Crystal record: Sn2ZrS4Te2 (P3m1)

This crystal was built from Hf2ZrS4Te2 (P3m1; itself made from HfS2 by substitution) by replacing Hf by Sn.

Method
Our DFT code relaxed the cell in rVV10, with our DFT code's soft PAW datasets, plane waves to 420 eV, Gaussian smearing of 0.1 eV. That geometry also served for the hybrid HSE06 (our DFT code). A copy was also relaxed with r2SCAN+rVV10 (our DFT code) and vdW-DF3-opt2 (Quantum ESPRESSO).

Computing times, on virtual CPUs of a shared Intel Xeon server
Method | k-points | One run
rVV10 (our DFT code) | 9×9×2 | 76 s on 1 CPU
vdW-DF3-opt2 (Quantum ESPRESSO) | 9×9×2 | not given
r2SCAN+rVV10 (our DFT code) | 9×9×2 | 63 s on 1 CPU
HSE06 (our DFT code) | 9×9×2 | 96 s on 6 CPUs
One run is the wall time to compute the 9-atom cell from scratch, at fixed geometry with those k-points, plus any analysis of its bands, orbitals and charges, which differs between methods.

The formation energy's elemental references include the S8 molecule. HSE06 tends to make a metal's bands too wide and its moments too large, so a GGA is often nearer to measurement. vdW-DF3-opt2 is a nonlocal van der Waals functional of the third generation, whose exchange and kernel were fitted together to molecular dimers. The density of states is a broadened average over interpolated bands, and can be 20% or more from the value at the Fermi level itself. The geometry comes from the rVV10 functional, which tends to make lattice constants too large, by up to about 3%.

Structure
The crystal is trigonal (P3m1). Its primitive cell in POSCAR format:
Sn2ZrS4Te2
1.0
3.8409 0 0
-1.9204 3.3263 0
0 0 18.5677
S Zr Te Sn
4 1 2 2
Direct
0.6667 0.3333 0.2482
0.3333 0.6667 0.1004
0.3333 0.6667 0.4061
0.3333 0.6667 0.7428
0 0 0.672
0.6667 0.3333 0.5671
0.6667 0.3333 0.915
0 0 0.0216
0 0 0.3267

Properties
Property | rVV10 | HSE06 | r2SCAN+rVV10 | vdW-DF3-opt2
Formation energy (eV/atom) | −0.650 | n/a | −0.767 | −0.681
Volume per atom (Å³) | 26.36 | n/a | 25.76 | 25.34
Bulk modulus (GPa) | 33 | n/a | 32 | n/a
Density of states at E_F (states/eV per atom) | 0.26 | 0.14 | 0.18 | 0.25
Shear modulus (GPa) | 13 | n/a | 17 | n/a
Highest phonon at Γ (cm⁻¹) | 303 | n/a | 329 | n/a

It has no band gap in rVV10, and the states at the Fermi level are mainly Te p and S p. It has none in HSE06 either.

Stability
At 0 K, rVV10 finds no imaginary vibration at the zone centre.